Crystal record: In4P2BiSb (Pmm2)

In4P2BiSb was derived from In4P2AsSb (Pmm2; itself made from InAs by substitution) by replacing As by Bi.

How was it computed?
We optimised the atoms and lattice with plane-wave PBE in VASP, keeping the symmetry.

Computing times, on virtual CPUs of a shared server
Method | k-points | One run
PBE (VASP) | 9×9×3 | 5.8 min on 2 CPUs
One run is the wall time to compute the 8-atom cell from scratch, at fixed geometry with those k-points, plus any analysis of its bands, orbitals and charges, which differs between methods.

The formation energy's elemental references include orthorhombic P.

Where are the atoms?
The crystal is orthorhombic, Pmm2 (No. 25), with a = 4.479 Å, b = 4.479 Å, c = 12.734 Å. Its sites are P 1a (0, 0, 0.0177), 1d (1/2, 1/2, 0.2366); Bi 1d (1/2, 1/2, 0.7628); In 1b (0, 1/2, 0.9072), 1c (1/2, 0, 0.6188), 1b (0, 1/2, 0.3467), 1c (1/2, 0, 0.1273); Sb 1a (0, 0, 0.4830).

What does the calculation predict?
Formation energy (eV/atom): PBE gives −0.090
Volume per atom (Å³): PBE gives 31.93

It has no band gap in PBE.